Relaxed structures: La2ScAlO6

Hydrostatic pressure was applied to La2ScAlO6. The atoms and the lattice relaxed at each pressure.

La2ScAlO6 (P4/mmm), at 5 GPa, relaxed in PBE (Quantum ESPRESSO):
{"group": "P4/mmm", "cell": {"a": 3.936, "c": 7.743}, "sites": [["Al", "1a", 0, 0, 0], ["La", "2h", 0.5, 0.5, 0.2419], ["O", "2e", 0, 0.5, 0.5], ["O", "2f", 0, 0.5, 0], ["O", "2g", 0, 0, 0.2348], ["Sc", "1b", 0, 0, 0.5]]}

La2ScAlO6 (P4/mmm), at 10 GPa, relaxed in PBE (Quantum ESPRESSO):
{"group": "P4/mmm", "cell": {"a": 3.903, "c": 7.681}, "sites": [["Al", "1a", 0, 0, 0], ["La", "2h", 0.5, 0.5, 0.2424], ["O", "2e", 0, 0.5, 0.5], ["O", "2f", 0, 0.5, 0], ["O", "2g", 0, 0, 0.2351], ["Sc", "1b", 0, 0, 0.5]]}

La2ScAlO6 (P4/mmm), at 20 GPa, relaxed in PBE (Quantum ESPRESSO):
{"group": "P4/mmm", "cell": {"a": 3.847, "c": 7.575}, "sites": [["Al", "1a", 0, 0, 0], ["La", "2h", 0.5, 0.5, 0.243], ["O", "2e", 0, 0.5, 0.5], ["O", "2f", 0, 0.5, 0], ["O", "2g", 0, 0, 0.2354], ["Sc", "1b", 0, 0, 0.5]]}
